Relaxed structures: Ba2CuO3

Films of Ba2CuO3 with (100) faces were cut to different thicknesses. Each has the bulk's composition, and bare surfaces. The in-plane lattice was held at the bulk's, and all atoms relaxed.

Ba2CuO3 (Immm), relaxed in r2SCAN+rVV10:
{"group": "Immm", "cell": {"a": 3.779, "b": 4.098, "c": 13.0}, "sites": [["Ba", "4i", 0, 0, 0.3544], ["Cu", "2a", 0, 0, 0], ["O", "2d", 0, 0.5, 0], ["O", "4i", 0, 0, 0.147]]}

The (100) surface of Ba2CuO3 (Immm), 3.8 Å film, relaxed in r2SCAN:
12
Lattice="13.0523 0 0 0 4.1165 0 0 0 14.882" pbc="T T F"
Ba 2.381 2.058 6.095
Ba 10.671 2.058 6.095
O 0 2.058 6.767
Cu 0 0 7.168
O 1.912 0 7.333
O 11.141 0 7.333
O 4.615 2.058 7.549
O 8.438 2.058 7.549
Cu 6.526 2.058 7.714
O 6.526 0 8.115
Ba 4.145 0 8.787
Ba 8.907 0 8.787

The (100) surface of Ba2CuO3 (Immm), 3.8 Å film, relaxed in PBEsol:
12
Lattice="12.903 0 0 0 4.0872 0 0 0 14.882" pbc="T T F"
Ba 2.356 2.044 6.106
Ba 10.547 2.044 6.106
O 0 2.044 6.768
Cu 0 0 7.162
O 1.91 0 7.342
O 10.993 0 7.342
O 4.541 2.044 7.54
O 8.362 2.044 7.54
Cu 6.451 2.044 7.72
O 6.451 0 8.114
Ba 4.095 0 8.775
Ba 8.808 0 8.775

The (100) surface of Ba2CuO3 (Immm), 3.8 Å film, relaxed in r2SCAN+rVV10:
12
Lattice="12.9985 0 0 0 4.0987 0 0 0 14.882" pbc="T T F"
Ba 2.373 2.049 6.092
Ba 10.626 2.049 6.092
O 0 2.049 6.811
Cu 0 0 7.192
O 1.907 0 7.345
O 11.092 0 7.345
O 4.592 2.049 7.537
O 8.406 2.049 7.537
Cu 6.499 2.049 7.689
O 6.499 0 8.071
Ba 4.126 0 8.79
Ba 8.872 0 8.79

The (100) surface of Ba2CuO3 (Immm), 5.6 Å film, relaxed in r2SCAN:
18
Lattice="13.0523 0 0 0 4.1165 0 0 0 16.7639" pbc="T T F"
Cu 6.526 2.058 6.444
O 6.526 0 6.559
Ba 2.255 2.058 6.58
O 4.569 2.058 6.63
O 8.483 2.058 6.63
Ba 10.797 2.058 6.58
Cu 0 0 8.382
O 1.967 0 8.382
Ba 4.792 0 8.382
Ba 8.261 0 8.382
O 11.086 0 8.382
O 0 2.058 8.382
O 4.569 2.058 10.134
O 8.483 2.058 10.134
O 6.526 0 10.205
Ba 2.255 2.058 10.184
Ba 10.797 2.058 10.184
Cu 6.526 2.058 10.32

The (100) surface of Ba2CuO3 (Immm), 5.6 Å film, relaxed in PBEsol:
18
Lattice="12.903 0 0 0 4.0872 0 0 0 16.7639" pbc="T T F"
Cu 6.451 2.044 6.472
O 6.451 0 6.582
Ba 2.213 2.044 6.6
O 4.503 2.044 6.642
O 8.4 2.044 6.642
Ba 10.69 2.044 6.6
Cu 0 0 8.382
O 1.955 0 8.382
Ba 4.729 0 8.382
Ba 8.174 0 8.382
O 10.948 0 8.382
O 0 2.044 8.382
O 4.503 2.044 10.122
O 8.4 2.044 10.122
O 6.451 0 10.182
Ba 2.213 2.044 10.164
Ba 10.69 2.044 10.164
Cu 6.451 2.044 10.292

The (100) surface of Ba2CuO3 (Immm), 5.6 Å film, relaxed in r2SCAN+rVV10:
18
Lattice="12.9985 0 0 0 4.0987 0 0 0 16.7639" pbc="T T F"
Cu 6.499 2.049 6.448
O 6.499 0 6.56
Ba 2.236 2.049 6.581
O 4.551 2.049 6.632
O 8.447 2.049 6.632
Ba 10.762 2.049 6.581
Cu 0 0 8.382
O 1.96 0 8.382
Ba 4.768 0 8.382
Ba 8.231 0 8.382
O 11.039 0 8.382
O 0 2.049 8.382
O 4.551 2.049 10.132
O 8.447 2.049 10.132
O 6.499 0 10.204
Ba 2.236 2.049 10.183
Ba 10.762 2.049 10.183
Cu 6.499 2.049 10.316

The (100) surface of Ba2CuO3 (Immm), 7.5 Å film, relaxed in r2SCAN:
24
Lattice="13.0523 0 0 0 4.1165 0 0 0 18.6459" pbc="T T F"
Ba 2.331 2.058 6.311
Ba 10.721 2.058 6.311
Cu 6.526 2.058 7.031
O 6.526 0 7.145
O 4.611 2.058 7.177
O 8.441 2.058 7.177
Cu 0 0 7.708
O 1.923 0 7.723
O 11.129 0 7.723
O 0 2.058 7.672
Ba 4.651 0 8.707
Ba 8.402 0 8.707
Ba 1.876 2.058 9.939
Ba 11.177 2.058 9.939
O 4.603 2.058 10.923
Cu 6.526 2.058 10.938
O 8.449 2.058 10.923
O 6.526 0 10.974
O 1.915 0 11.469
O 11.137 0 11.469
O 0 2.058 11.501
Cu 0 0 11.615
Ba 4.195 0 12.335
Ba 8.857 0 12.335

The (100) surface of Ba2CuO3 (Immm), 7.5 Å film, relaxed in PBEsol:
24
Lattice="12.903 0 0 0 4.0872 0 0 0 18.6459" pbc="T T F"
Ba 2.293 2.044 6.345
Ba 10.61 2.044 6.345
Cu 6.451 2.044 7.054
O 6.451 0 7.157
O 4.546 2.044 7.188
O 8.357 2.044 7.188
Cu 0 0 7.729
O 1.922 0 7.739
O 10.981 0 7.739
O 0 2.044 7.699
Ba 4.59 0 8.71
Ba 8.313 0 8.71
Ba 1.861 2.044 9.936
Ba 11.042 2.044 9.936
O 6.451 0 10.947
O 4.529 2.044 10.906
Cu 6.451 2.044 10.917
O 8.374 2.044 10.906
O 1.905 0 11.458
O 10.998 0 11.458
O 0 2.044 11.489
Cu 0 0 11.592
Ba 4.158 0 12.301
Ba 8.745 0 12.301

The (100) surface of Ba2CuO3 (Immm), 7.5 Å film, relaxed in r2SCAN+rVV10:
24
Lattice="12.9985 0 0 0 4.0987 0 0 0 18.6459" pbc="T T F"
Ba 2.323 2.049 6.312
Ba 10.675 2.049 6.312
Cu 6.499 2.049 7.049
O 6.499 0 7.162
O 4.587 2.049 7.189
O 8.412 2.049 7.189
Cu 0 0 7.725
O 1.917 0 7.736
O 11.082 0 7.736
O 0 2.049 7.691
Ba 4.625 0 8.726
Ba 8.373 0 8.726
Ba 1.874 2.049 9.92
Ba 11.125 2.049 9.92
O 4.582 2.049 10.909
Cu 6.499 2.049 10.921
O 8.416 2.049 10.909
O 6.499 0 10.955
O 1.912 0 11.457
O 11.086 0 11.457
O 0 2.049 11.484
Cu 0 0 11.597
Ba 4.176 0 12.334
Ba 8.823 0 12.334

The (100) surface of Ba2CuO3 (Immm), 9.4 Å film, relaxed in r2SCAN:
30
Lattice="13.0523 0 0 0 4.1165 0 0 0 20.5279" pbc="T T F"
Ba 2.213 2.058 6.531
Cu 6.526 2.058 6.531
Ba 10.84 2.058 6.531
O 6.526 0 6.65
O 4.568 2.058 6.692
O 8.484 2.058 6.692
Cu 0 0 8.201
O 1.923 0 8.164
O 11.129 0 8.164
Ba 4.708 0 8.346
Ba 8.345 0 8.346
O 0 2.058 8.28
O 6.526 0 10.264
Ba 1.931 2.058 10.264
O 4.591 2.058 10.264
Cu 6.526 2.058 10.264
O 8.462 2.058 10.264
Ba 11.121 2.058 10.264
Ba 4.708 0 12.182
Ba 8.345 0 12.182
O 0 2.058 12.248
Cu 0 0 12.327
O 1.923 0 12.364
O 11.129 0 12.364
O 4.568 2.058 13.836
O 8.484 2.058 13.836
O 6.526 0 13.877
Ba 2.213 2.058 13.997
Cu 6.526 2.058 13.997
Ba 10.84 2.058 13.997

The (100) surface of Ba2CuO3 (Immm), 9.4 Å film, relaxed in PBEsol:
30
Lattice="12.903 0 0 0 4.0872 0 0 0 20.5279" pbc="T T F"
Ba 2.173 2.044 6.57
Cu 6.451 2.044 6.576
Ba 10.73 2.044 6.57
O 6.451 0 6.683
O 4.501 2.044 6.721
O 8.402 2.044 6.721
Cu 0 0 8.217
O 1.916 0 8.176
O 10.987 0 8.176
O 0 2.044 8.303
Ba 4.65 0 8.365
Ba 8.253 0 8.365
O 6.451 0 10.264
Ba 1.913 2.044 10.264
O 4.522 2.044 10.264
Cu 6.451 2.044 10.264
O 8.381 2.044 10.264
Ba 10.99 2.044 10.264
Ba 4.65 0 12.163
Ba 8.253 0 12.163
O 0 2.044 12.225
Cu 0 0 12.311
O 1.916 0 12.352
O 10.987 0 12.352
O 6.451 0 13.845
O 4.501 2.044 13.807
O 8.402 2.044 13.807
Ba 2.173 2.044 13.958
Cu 6.451 2.044 13.952
Ba 10.73 2.044 13.958

The (100) surface of Ba2CuO3 (Immm), 9.4 Å film, relaxed in r2SCAN+rVV10:
30
Lattice="12.9985 0 0 0 4.0987 0 0 0 20.5279" pbc="T T F"
Ba 2.196 2.049 6.539
Cu 6.499 2.049 6.545
Ba 10.803 2.049 6.539
O 6.499 0 6.663
O 4.55 2.049 6.702
O 8.449 2.049 6.702
Cu 0 0 8.219
O 1.918 0 8.184
O 11.081 0 8.184
O 0 2.049 8.287
Ba 4.682 0 8.358
Ba 8.316 0 8.358
O 6.499 0 10.264
Ba 1.924 2.049 10.264
O 4.568 2.049 10.264
Cu 6.499 2.049 10.264
O 8.43 2.049 10.264
Ba 11.075 2.049 10.264
Ba 4.682 0 12.17
Ba 8.316 0 12.17
O 0 2.049 12.241
Cu 0 0 12.309
O 1.918 0 12.344
O 11.081 0 12.344
O 4.55 2.049 13.826
O 8.449 2.049 13.826
O 6.499 0 13.864
Ba 2.196 2.049 13.989
Cu 6.499 2.049 13.982
Ba 10.803 2.049 13.989
